Tetragonal AgInSn from first principles

AgInSn was built from AuInSn (P42/mmc) by replacing Au by Ag.

How was it computed?
Our DFT code relaxed the cell in r2SCAN, with our DFT code's soft PAW datasets, plane waves to 500 eV, Gaussian smearing of 0.1 eV. A copy was also relaxed with the hybrid HSE06 (our DFT code).

Computing times, on virtual CPUs of a shared AMD EPYC server
Method | k-points | One run
r2SCAN (our DFT code) | 8×8×6 | 49 s on 1 CPU
MS-B86bl (VASP) | 8×8×6 | not given
r2SCAN+D3(BJ)+SOC (our DFT code) | 8×8×6 | 86 s on 2 CPUs
HSE06 (our DFT code) | 7×7×5 | 48 s on 6 CPUs
HISS (our DFT code) | 7×7×5 | 45 s on 6 CPUs
One run is the wall time to compute the 6-atom cell from scratch, at fixed geometry with those k-points, plus any analysis of its bands, orbitals and charges, which differs between methods.

The plasma energy is the unscreened one, from the bands' slopes on the Fermi surface, which was sampled on a fine grid of its own, and not on the k-mesh. It is not the plasmon's energy, which is shifted by transitions between bands. Among metals that have been measured, Drude fits to optical data mostly come within 10% of such values for simple and noble metals. They are up to about 40% lower for transition metals and their compounds, and lower still for strongly correlated ones. The mean over directions is a root mean square. The resistivity is only the part that phonons cause in a perfect, ordered crystal, by the Boltzmann equation with harmonic phonons and no thermal expansion. In tests, half of 74 compounds measured 1.1 to 2 times r2SCAN's value, or 1.2 to 2.1 times PBEsol's, in part from their defects. A quarter measured more, carbides often several times as much, and a few about a third less than was computed. The mean over directions is the inverse of the mean conductivity, and is near a polycrystal's value. HSE06 tends to make a metal's bands too wide and its moments too large, so a GGA is often nearer to measurement.

What does the calculation predict?
Method | Formation energy (eV/atom) | Volume per atom (Å³) | Resistivity from phonons at 300 K (mean over directions), in μΩ cm | Drude plasma energy (mean over directions), in eV
r2SCAN | 0.019 | 24.69 | 14.2 | 7.38
HSE06 | 0.025 | 24.92 | n/a | n/a

It has no band gap in r2SCAN. It has none in HSE06 or HISS either.

What is known of its stability?
At 0 K, r2SCAN finds no imaginary vibration in a supercell of 108 atoms.

Where are the atoms?
{"space_group": "P42/mmc (No. 131)", "abc_angstrom": [4.696, 4.696, 6.718], "angles": [90, 90, 90], "sites": [["In", "2e", 0, 0, 0.25], ["Sn", "2f", 0.5, 0.5, 0.25], ["Ag", "2c", 0, 0.5, 0]]}